Cs3KMoWO8 (P3m1)

Cs3KMoWO8 was derived from Cs3NaMo2O8 (P-3m1) by replacing 50% of the Mo by W in an ordered pattern, then replacing Na by K.

The geometry is from HSE06 (our DFT code, 420 eV cutoff) under symmetry constraints. Values from r2SCAN (our DFT code) and the machine-learned potential PET-OMat-S follow a separate relaxation.

Computing times, on virtual CPUs of a shared AMD EPYC server
Method | k-points | One run
HSE06 (our DFT code) | 3×3×2 | 2 min on 1 CPU
r2SCAN (our DFT code) | 5×5×3 | 68 s on 1 CPU
rSCAN (VASP) | 5×5×3 | not given
mTASK (VASP) | 5×5×3 | not given
DD-RSH-CAM (our DFT code) | 3×3×2 | 2 min on 1 CPU
PET-OMat-S | n/a | under 1 s on 1 CPU
One run is the wall time to compute the 14-atom cell from scratch, at fixed geometry with those k-points, plus any analysis of its bands, orbitals and charges, which differs between methods. One run of DD-RSH-CAM (our DFT code) leaves out the run for its permittivity. Semilocal runs correct the energies, forces and stresses of HSE06 (our DFT code) for a coarse k-mesh, and a single run's time leaves them out.

Spin-orbit coupling is left out of the properties listed below, though the crystal holds W. The HSE06 k-mesh is coarse, which can put its gap about 0.05 eV off.

The crystal is trigonal (P3m1). Its primitive cell in POSCAR format:
Cs3KMoWO8
1.0
-3.2946 -5.7065 0
6.5893 0 0
0 0 8.4392
O K W Mo Cs
8 1 1 1 3
Direct
0.3333 0.6667 0.988
0.6667 0.3333 0.0142
0.1872 0.8128 0.7059
0.8115 0.1885 0.2936
0.1872 0.3744 0.7059
0.8115 0.6231 0.2936
0.6256 0.8128 0.7059
0.3769 0.1885 0.2936
0 0 0.5
0.3333 0.6667 0.7794
0.6667 0.3333 0.2206
0 0 0.0011
0.3333 0.6667 0.3269
0.6667 0.3333 0.6714

K has 6 O at 2.75 to 2.77 Å; Mo has 4 O at 1.74 to 1.76 Å; W has 4 O at 1.76 to 1.78 Å.

Method | Band gap (eV) | Formation energy (eV/atom) | Volume per atom (Å³) | Highest TO phonon at Γ (cm⁻¹)
HSE06 | 6.37 | −2.167 | 22.67 | 966
r2SCAN | 5.11 | −2.342 | 21.91 | 945
PET-OMat-S | n/a | n/a | 23.33 | 881

In HSE06 the gap is nearly direct. The hybrid DD-RSH-CAM in our DFT code disagrees on the band gap, giving 8.93 eV.

At 0 K, HSE06 finds no imaginary vibration at the zone centre, though PBEsol in our DFT code finds a vibration that is very soft or unstable.